Magnetic moments of Na2NiGaF7 (Imma)

The starting structure is Materials Project mp-558993.

Method
VASP relaxed the atoms and the lattice in PBE+U, with PBE PAW potentials (F, Na_pv, Ni_pv, Ga_d), a 520 eV cutoff, Gaussian smearing of 0.05 eV, U = 6.2 eV on Ni d and 4×4×4 k-points along the computed cell's own vectors. r2SCAN was run once at that geometry, with no U, from the same starting spins. The spins are collinear and spin–orbit coupling is left out, so no moment has an orbital part. An atom's moment is the part within a sphere round it, so the atoms' moments needn't add up to the cell's. In a test, such moments on V to Ni lay typically 0.2 to 0.4 μB from measured ordered moments. In a test, a search of spin orders like the one below ended with antiparallel spins for three in four known antiferromagnets, and with parallel ones for seven in eight ferromagnets.

Computing times, on virtual CPUs of a shared Intel Xeon server
Method | k-points | Work | Runs | Total CPU time
PBE+U (VASP) | 4×4×4 | 1 cell of 22 atoms, relaxed | 5 | 4.5 h
r2SCAN (VASP) | 4×4×4 | 1 cell of 22 atoms, fixed geometry | 1 | 2.1 h
A total includes any relaxation, mostly from another method's geometry, and further runs for band edges, spin states, other properties or references, whose cells and meshes can differ.

The PBE+U formation energy is against the pure elements, each relaxed by the same method but with no U on Ni. It includes the fitted corrections of Wang et al. (2021) that the Materials Project uses: −0.462 eV for each F and −2.541 eV for each Ni. In a test on known compounds, such values lay typically 0.05 eV per atom from measured enthalpies, and over 0.18 in one case of ten. It doesn't show whether the crystal is stable against other compounds.

Structure
The crystal is orthorhombic (Imma). Its 22-atom cell in POSCAR format:
Na2NiGaF7
1.0
-3.6266 5.1766 3.7643
3.6266 -5.1766 3.7643
3.6266 5.1766 -3.7643
F Na Ni Ga
14 4 2 2
Direct
0.1059 0.8559 0.25
0.6831 0.2722 0.4108
0.0516 0.2398 0.4184
0.6787 0.7602 0.3118
0.3614 0.2722 0.0892
0.3213 0.6332 0.0816
0.0516 0.6332 0.8118
0.6787 0.3668 0.9184
0.8941 0.1441 0.75
0.9484 0.3668 0.1882
0.3169 0.7278 0.5892
0.9484 0.7602 0.5816
0.3213 0.2398 0.6882
0.6386 0.7278 0.9108
0.5 0 0
0 0 0
0.5 0.5 0.5
0.5 0 0.5
0 0 0.5
0 0.5 0
0 0.5 0.5
0.5 0.5 0

Spin moments in μB, in the same order of atoms:
PBE+U: 0.00 0.00 0.02 0.02 0.00 −0.02 −0.02 −0.02 0.00 −0.02 0.00 0.02 0.02 0.00 0.00 0.00 0.00 0.00 1.84 −1.84 0.00 0.00
r2SCAN: 0.00 0.00 0.03 0.03 0.00 −0.03 −0.03 −0.03 0.00 −0.03 0.00 0.03 0.03 0.00 0.00 0.00 0.00 0.00 1.76 −1.76 0.00 0.00

Results
Property | Method and value
Net spin moment of the 22-atom cell | PBE+U gives 0.00 μB, r2SCAN gives 0.00 μB
Formation energy | PBE+U gives −2.847 eV/atom
Volume | PBE+U gives 12.85 Å³ per atom

In PBE+U the state given has antiparallel spins that cancel, and a gap at the computed k-points. Its spins started with sizes of 3 μB on Ni. The crystal was first relaxed from a start with parallel spins, and one other pattern of signs was then tried at that geometry. That lay 5 meV per atom of Ni below the first state, so it was relaxed in its turn and is the one given. The first had parallel spins, with a net moment of 4.00 μB for this cell. So small a difference leaves the true order open. The relaxation kept the symmetry of the atoms and their starting spins. Any distortions of under 0.02 Å were then averaged out.

Experiment
The measured lattice constant a is 7.1805 Å (quoted by Cai et al., 2009), while PBE+U gives 7.253 Å. The measured lattice constant c is 7.4256 Å (quoted by Cai et al., 2009), while PBE+U gives 7.529 Å. The measured lattice constant b is 10.2433 Å (quoted by Cai et al., 2009), while PBE+U gives 10.353 Å.